Relaxed structures: FeCo2Ni

In FeCo2Ni, one Fe atom in 8 was replaced by Cr or Ga. All runs used one cell of 32 atoms, in which the atoms and the lattice relaxed.

Cr substituting for Fe in FeCo2Ni (P4/mmm), 1 in 8, spin-polarized, relaxed in PBEsol (VASP) (doubtful):
{"group": "I4/mmm", "cell": {"a": 9.837, "c": 6.961}, "sites": [["Co", "16k", 0.1252, 0.3748, 0.25], ["Co", "16m", 0.1242, 0.1242, 0.2484], ["Cr", "2a", 0, 0, 0], ["Fe", "2b", 0, 0, 0.5], ["Fe", "4c", 0, 0.5, 0], ["Fe", "8h", 0.2498, 0.2498, 0.5], ["Ni", "8i", 0, 0.2488, 0], ["Ni", "8j", 0, 0.2492, 0.5]]}

Ga substituting for Fe in FeCo2Ni (P4/mmm), 1 in 8, spin-polarized, relaxed in PBEsol (VASP):
{"group": "I4/mmm", "cell": {"a": 9.83, "c": 7.029}, "sites": [["Co", "16k", 0.1249, 0.3751, 0.25], ["Co", "16m", 0.1264, 0.1264, 0.2537], ["Fe", "2b", 0, 0, 0.5], ["Fe", "4c", 0, 0.5, 0], ["Fe", "8h", 0.2493, 0.2493, 0.5], ["Ga", "2a", 0, 0, 0], ["Ni", "8i", 0, 0.2515, 0], ["Ni", "8j", 0, 0.2509, 0.5]]}
